Computed properties of AlB4P4Sb (Imm2)

AlB4P4Sb was built from GaB4P4Sb (Imm2; itself made from BP by substitution) by replacing Ga by Al.

r2SCAN: meta-GGA DFT (VASP), gave the structure
PBEsol: plane-wave DFT (VASP), relaxed for itself

Computing times, on virtual CPUs of a shared Intel Xeon server
Method | k-points | One run
r2SCAN (VASP) | 9×9×9 | 3.5 min on 2 CPUs
PBEsol (VASP) | 9×9×9 | 4 min on 1 CPU
v2-sregTM (VASP) | 9×9×9 | 4.3 min on 1 CPU
SCAN (VASP) | 9×9×9 | 8 min on 1 CPU
HSE06 (VASP) | 10×10×10 | 1.7 h on 16 CPUs
One run is the wall time to compute the 10-atom cell from scratch, at fixed geometry with those k-points, plus any analysis of its bands, orbitals and charges, which differs between methods. HSE06 (VASP) takes its exact exchange from every second k-point along each axis.

The formation energy's elemental references include orthorhombic P. The thermal expansion is from quasi-harmonic theory to first order, for the perfect crystal. Against 74 measured crystals, r2SCAN's mean coefficient was typically 10% off, and one time in ten 30% or more. PBEsol's was no worse, at 9% and 21%. The phonons were computed in supercells, with k-meshes of their own and a smearing of 0.3 eV. The learned potential's expansion is only a rough guide: typically 10% off PBEsol's, and at times a third or more. A metal's electrons add a small part, which the learned potential leaves out. The heat capacity is that of harmonic phonons and any free electrons at the static lattice, with the work of expansion. Against 65 measured crystals, the heat capacity in r2SCAN or PBEsol was typically 1.5% off, and one time in ten 5% or more.

data_AlB4P4Sb
_symmetry_space_group_name_H-M 'Imm2'
_symmetry_Int_Tables_number 44
_cell_length_a 3.41
_cell_length_b 3.414
_cell_length_c 24.866
_cell_angle_alpha 90
_cell_angle_beta 90
_cell_angle_gamma 90
loop_
_atom_site_label
_atom_site_fract_x
_atom_site_fract_y
_atom_site_fract_z
B1 0 0 0.4001
B2 0 0 0.7862
B3 0 0 0.1989
B4 0 0 0.6103
P1 0.5 0 0.2434
P2 0 0.5 0.1547
P3 0.5 0 0.0664
P4 0.5 0 0.4424
Al1 0 0 0.0045
Sb1 0 0.5 0.3431

At 0 K, r2SCAN finds no imaginary vibration at the zone centre.

Formation energy (eV/atom): r2SCAN gives −0.179, PBEsol gives −0.117
Volume per atom (Å³): r2SCAN gives 14.48, PBEsol gives 14.33
Mean linear thermal expansion coefficient at 300 K (10⁻⁶/K): r2SCAN gives 2.96, PBEsol gives 2.31
Heat capacity at constant pressure at 300 K (J/(K·mol of atoms)): r2SCAN gives 17.2, PBEsol gives 17.4

It has no band gap in r2SCAN. The machine-learned potential PET-OMAD-S disagrees on the mean linear thermal expansion coefficient at 300 K, giving 1.42 × 10⁻⁶/K.